Crystal record: WRuAl2 (P4/mmm)

This crystal was derived from WRuNi2 (P4/mmm) by replacing Ni by Al.

r2SCAN: meta-GGA DFT (our DFT code), gave the structure
HSE06: hybrid DFT (our DFT code), at the r2SCAN geometry

Computing times, on virtual CPUs of a shared Intel Xeon server
Method | k-points | One run
r2SCAN (our DFT code) | 10×10×9 | 40 s on 1 CPU
MS-B86bl (VASP) | 10×10×9 | not given
MS2 (GPAW) | 10×10×9 | not given
HSE06 (our DFT code) | 8×8×7 | 85 s on 2 CPUs
HISS (our DFT code) | 8×8×7 | 80 s on 2 CPUs
One run is the wall time to compute the 4-atom cell from scratch, at fixed geometry with those k-points, plus any analysis of its bands, orbitals and charges, which differs between methods.

A machine-learned potential finds that this structure, once disturbed, distorts and gains at least 11 meV per atom. The plasma energy is the unscreened one, from the bands' slopes on the Fermi surface, which was sampled on a fine grid of its own, and not on the k-mesh. It is not the plasmon's energy, which is shifted by transitions between bands. Among metals that have been measured, Drude fits to optical data mostly come within 10% of such values for simple and noble metals. They are up to about 40% lower for transition metals and their compounds, and lower still for strongly correlated ones. The mean over directions is a root mean square, and can be far from the value in any one direction: here the values in the basal plane and along c differ by a factor of up to 1.8. Spin-orbit coupling can matter with W: in tests on metals with 5d elements, it lowered the plasma energy by 5% typically and 17% at most. The product ρλ of resistivity and mean free path follows from the Fermi surface alone, which was sampled on a fine grid of its own, and not on the k-mesh. It assumes one mean free path λ for all electrons, and gives neither ρ nor λ by itself. The smaller it is, the less resistivity a thin film's or wire's surfaces add. As a guide to real films it is rough: among metals that have been measured, fits to resistivity against thickness match it for some, and are larger for most, at times tenfold. The mean over directions is a harmonic one, and can be far from the value in any one direction: here the values in the basal plane and along c differ by a factor of up to 2.7. Spin-orbit coupling can matter with W: in tests on W and Pt, it raised ρλ by 10 to 25%. HSE06 tends to make a metal's bands too wide and its moments too large, so a GGA is often nearer to measurement. The density of states is a broadened average over interpolated bands, and can be 20% or more from the value at the Fermi level itself.

data_WRuAl2
_symmetry_space_group_name_H-M 'P4/mmm'
_symmetry_Int_Tables_number 123
_cell_length_a 3.907
_cell_length_b 3.907
_cell_length_c 3.793
_cell_angle_alpha 90
_cell_angle_beta 90
_cell_angle_gamma 90
loop_
_atom_site_label
_atom_site_fract_x
_atom_site_fract_y
_atom_site_fract_z
Al1 0 0.5 0.5
Ru1 0.5 0.5 0
W1 0 0 0

At 0 K, PBEsol in our DFT code finds it unstable, with imaginary vibration at the zone centre (down to 74i cm⁻¹).

Property | Method and value
Volume per atom (Å³) | r2SCAN gives 14.48
Drude plasma energy (mean over directions), in eV | r2SCAN gives 6.16
Resistivity times mean free path, ρλ (mean over directions), in 10⁻¹⁶ Ω m² | r2SCAN gives 8.0
Density of states at E_F (states/eV per atom) | r2SCAN gives 0.63, HSE06 gives 0.55

It has no band gap in r2SCAN, and the states at the Fermi level are mainly Ru d and W d. It has none in HSE06 or HISS either.